Relaxed structures: SnSTe

The amount of Ga in SnSTe was varied, by putting it in place of one Sn atom (site 2 of 4) in cells of 36 and 12 atoms. In each cell the atoms and the lattice relaxed.

SnSTe (P3m1), relaxed in r2SCAN+D3(BJ) (VASP):
{"group": "P3m1", "cell": {"a": 3.881, "c": 25.341}, "sites": [["S", "1a", 0, 0, 0.3725], ["S", "1b", "1/3", "2/3", 0.0099], ["S", "1b", "1/3", "2/3", 0.2631], ["S", "1b", "1/3", "2/3", 0.4851], ["Sn", "1a", 0, 0, 0.0663], ["Sn", "1a", 0, 0, 0.5405], ["Sn", "1c", "2/3", "1/3", 0.3182], ["Sn", "1c", "2/3", "1/3", 0.8151], ["Te", "1a", 0, 0, 0.8873], ["Te", "1b", "1/3", "2/3", 0.742], ["Te", "1c", "2/3", "1/3", 0.1374], ["Te", "1c", "2/3", "1/3", 0.6125]]}

SnSTe (P3m1), relaxed in PBE+D3(BJ) (GPAW):
{"group": "P3m1", "cell": {"a": 3.856, "c": 24.541}, "sites": [["S", "1a", 0, 0, 0.3771], ["S", "1b", "1/3", "2/3", 0.0048], ["S", "1b", "1/3", "2/3", 0.2617], ["S", "1b", "1/3", "2/3", 0.4847], ["Sn", "1a", 0, 0, 0.064], ["Sn", "1a", 0, 0, 0.5424], ["Sn", "1c", "2/3", "1/3", 0.32], ["Sn", "1c", "2/3", "1/3", 0.8125], ["Te", "1a", 0, 0, 0.8883], ["Te", "1b", "1/3", "2/3", 0.7342], ["Te", "1c", "2/3", "1/3", 0.1402], ["Te", "1c", "2/3", "1/3", 0.6201]]}

SnSTe (P3m1), relaxed in LDA (CP2K):
{"group": "P3m1", "cell": {"a": 3.839, "c": 24.345}, "sites": [["S", "1a", 0, 0, 0.3781], ["S", "1b", "1/3", "2/3", 0.0073], ["S", "1b", "1/3", "2/3", 0.2631], ["S", "1b", "1/3", "2/3", 0.4792], ["Sn", "1a", 0, 0, 0.0664], ["Sn", "1a", 0, 0, 0.537], ["Sn", "1c", "2/3", "1/3", 0.3212], ["Sn", "1c", "2/3", "1/3", 0.8148], ["Te", "1a", 0, 0, 0.89], ["Te", "1b", "1/3", "2/3", 0.7378], ["Te", "1c", "2/3", "1/3", 0.1416], ["Te", "1c", "2/3", "1/3", 0.6137]]}

Ga substituting for Sn (site 2 of 4) in SnSTe (P3m1), 8.33% Ga, relaxed in r2SCAN+D3(BJ) (VASP):
36
Lattice="5.7721 3.3158 0.0617 0.0249 -6.6748 -0.0224 -0.2192 -0.0837 -25.9721" pbc="T T T"
S 5.442 -1.4 -25.85
S 3.421 -4.591 -25.74
S 1.367 -1.256 -25.722
Ga 5.289 -3.497 -24.894
Sn 1.378 -3.55 -24.559
Sn 3.398 -0.177 -24.142
Te 4.785 -3.286 -22.312
Te 1.883 -5.149 -22.139
Te 0.321 -2.474 -22.13
S -0.032 -4.419 -18.973
S 1.888 -1.077 -18.958
S 3.831 -4.433 -18.938
Sn 1.89 -5.546 -17.551
Sn -0.047 -2.193 -17.556
Sn 3.805 -2.207 -17.524
S -0.044 -6.652 -16.187
S 1.872 -3.319 -16.166
S 3.787 0.01 -16.132
S -0.083 -4.436 -13.336
S 3.772 -4.449 -13.302
S 1.832 -1.107 -13.308
Sn 1.828 -3.335 -11.905
Sn 5.684 -3.349 -11.874
Sn 3.743 -0.005 -11.881
Te 1.832 -5.568 -10.064
Te 3.748 -2.236 -10.035
Te 5.662 1.093 -10.008
Te 3.761 -4.478 -6.801
Te 1.822 -1.128 -6.805
Te 5.684 -1.148 -6.771
Sn 1.819 -5.589 -4.949
Sn 3.733 -2.255 -4.931
Sn 5.647 1.07 -4.903
Te 1.787 -3.364 -3.103
Te 5.637 -3.388 -3.07
Te 3.703 -0.04 -3.064

Ga substituting for Sn (site 2 of 4) in SnSTe (P3m1), 8.33% Ga, relaxed in PBE+D3(BJ) (GPAW):
36
Lattice="5.7344 3.3067 0.0464 0.0151 -6.6395 -0.0259 -0.148 -0.0994 -25.2021" pbc="T T T"
S 5.414 -1.366 -25.171
S 1.5 -1.265 -25.062
S 3.482 1.956 -25.047
Ga 5.339 -3.512 -24.211
Sn 1.483 -3.557 -23.894
Sn 3.517 -0.248 -23.35
Te 4.764 -3.218 -21.64
Te 0.362 -2.463 -21.453
Te 1.899 -5.106 -21.42
S -0.021 -4.399 -18.477
S 3.814 -4.41 -18.451
S 1.889 -1.066 -18.472
Sn 1.886 -5.521 -17.032
Sn -0.03 -2.184 -17.032
Sn 3.791 -2.193 -17.013
S -0.034 -6.622 -15.635
S 1.875 -3.303 -15.622
S 3.781 0.01 -15.589
S 3.756 -4.431 -12.946
S 1.835 -1.109 -12.944
S 5.665 -1.116 -12.923
Sn 1.835 -3.325 -11.527
Sn 5.663 -3.334 -11.506
Sn 3.742 -0.01 -11.506
Te 1.838 -5.543 -9.615
Te 3.744 -2.227 -9.589
Te 5.65 1.087 -9.566
Te 3.749 -4.443 -6.761
Te 1.83 -1.12 -6.758
Te 5.664 -1.132 -6.737
Sn 1.833 -5.554 -4.844
Sn 3.736 -2.233 -4.824
Sn 5.637 1.072 -4.804
Te 5.636 -3.366 -2.953
Te 1.811 -3.344 -2.974
Te 3.716 -0.034 -2.936

Ga substituting for Sn (site 2 of 4) in SnSTe (P3m1), 8.33% Ga, relaxed in LDA (CP2K):
36
Lattice="5.7144 3.2908 0.0507 0.0129 -6.6039 -0.0279 -0.1637 -0.1072 -25.0477" pbc="T T T"
S 5.387 -1.372 -24.951
S 3.449 -4.617 -24.866
S 1.429 -1.26 -24.848
Ga 5.283 -3.487 -24.011
Sn 1.436 -3.533 -23.681
Sn 3.465 -0.225 -23.201
Te 4.721 -3.223 -21.462
Te 0.308 -2.496 -21.264
Te 1.867 -5.12 -21.248
S -0.01 -4.375 -18.315
S 3.805 -4.387 -18.29
S 1.882 -1.059 -18.306
Sn 1.884 -5.491 -16.886
Sn -0.024 -2.172 -16.886
Sn 3.782 -2.182 -16.872
S -0.031 -6.586 -15.51
S 1.875 -3.284 -15.493
S 3.773 0.009 -15.461
S -0.063 -4.399 -13.019
S 3.749 -4.406 -12.994
S 1.836 -1.102 -12.992
Sn 1.834 -3.308 -11.586
Sn 5.648 -3.315 -11.563
Sn 3.735 -0.01 -11.562
Te 1.832 -5.517 -9.717
Te 3.734 -2.218 -9.689
Te 5.633 1.079 -9.663
Te 3.723 -4.43 -6.639
Te 1.811 -1.124 -6.635
Te 5.632 -1.135 -6.611
Sn 1.81 -5.534 -4.772
Sn 3.707 -2.232 -4.75
Sn 5.604 1.058 -4.727
Te 5.6 -3.353 -2.905
Te 1.789 -3.335 -2.929
Te 3.688 -0.041 -2.89

Ga substituting for Sn (site 2 of 4) in SnSTe (P3m1), 25% Ga, relaxed in r2SCAN+D3(BJ) (VASP):
12
Lattice="3.7946 0 0 -1.8973 3.2862 0 0 0 26.2563" pbc="T T T"
S 0.143 2.288 0.33
Ga 0.143 0.097 1.308
Te 0.143 0.097 3.851
S 0.143 2.288 7.039
Sn 2.041 1.192 8.468
S 0.143 0.097 9.878
S 0.143 2.288 12.78
Sn 0.143 0.097 14.202
Te 2.041 1.192 16.093
Te 0.143 2.288 19.473
Sn 2.041 1.192 21.352
Te 0.143 0.097 23.221

Ga substituting for Sn (site 2 of 4) in SnSTe (P3m1), 25% Ga, relaxed in PBE+D3(BJ) (GPAW):
12
Lattice="3.7616 0 0 -1.8808 3.2576 0 0 0 25.6749" pbc="T T T"
S 0.142 2.268 0.265
Ga 0.142 0.096 1.296
Te 0.142 0.096 3.858
S 0.142 2.268 6.837
Sn 2.023 1.182 8.3
S 0.142 0.096 9.74
S 0.142 2.268 12.459
Sn 0.142 0.096 13.902
Te 2.023 1.182 15.872
Te 0.142 2.268 18.859
Sn 2.023 1.182 20.812
Te 0.142 0.096 22.74

Ga substituting for Sn (site 2 of 4) in SnSTe (P3m1), 25% Ga, relaxed in LDA (CP2K):
12
Lattice="3.7444 0 0 -1.8722 3.2428 0 0 0 25.4386" pbc="T T T"
S 0.142 2.257 0.343
Ga 0.142 0.095 1.336
Te 0.142 0.095 3.882
S 0.142 2.257 6.793
Sn 2.014 1.176 8.241
S 0.142 0.095 9.662
S 0.142 2.257 12.223
Sn 0.142 0.095 13.65
Te 2.014 1.176 15.581
Te 0.142 2.257 18.759
Sn 2.014 1.176 20.669
Te 0.142 0.095 22.56
